Relaxed structures: NaAgH2O2

In NaAgH2O2, every Na atom was replaced by Li or K. Each began in the structure of NaAgH2O2, and the atoms and the lattice relaxed within its symmetry.

NaAgH2O2 (Pm), unstable to distortion according to a learned potential, relaxed in PBE (VASP):
{"group": "Pm", "cell": {"a": 3.414, "b": 3.497, "c": 5.934, "beta": 102.66}, "sites": [["Ag", "1b", 0.8292, 0.5, 0.1902], ["H", "1a", 0.4002, 0, 0.4011], ["H", "1b", 0.6783, 0.5, 0.6047], ["Na", "1a", 0.1573, 0, 0.8215], ["O", "1a", 0.348, 0, 0.2325], ["O", "1b", 0.587, 0.5, 0.75]]}

LiAgH2O2 (Pm), unstable to distortion according to a learned potential, relaxed in PBE (VASP):
{"group": "Pm", "cell": {"a": 3.687, "b": 3.35, "c": 5.534, "beta": 93.21}, "sites": [["Ag", "1b", 0.176, 0.5, 0.8467], ["H", "1a", 0.6698, 0, 0.616], ["H", "1b", 0.3133, 0.5, 0.3679], ["Li", "1a", 0.6373, 0, 0.1296], ["O", "1a", 0.7064, 0, 0.7916], ["O", "1b", 0.4972, 0.5, 0.2482]]}

KAgH2O2 (Pm), unstable to distortion according to a learned potential, relaxed in PBE (VASP):
{"group": "Pm", "cell": {"a": 3.256, "b": 4.085, "c": 6.703, "beta": 103.74}, "sites": [["Ag", "1b", 0.434, 0.5, 0.3506], ["H", "1a", 0.9403, 0, 0.2632], ["H", "1b", 0.1008, 0.5, 0.6348], ["K", "1a", 0.4886, 0, 0.8578], ["O", "1a", 0.1922, 0, 0.207], ["O", "1b", 0.844, 0.5, 0.6867]]}
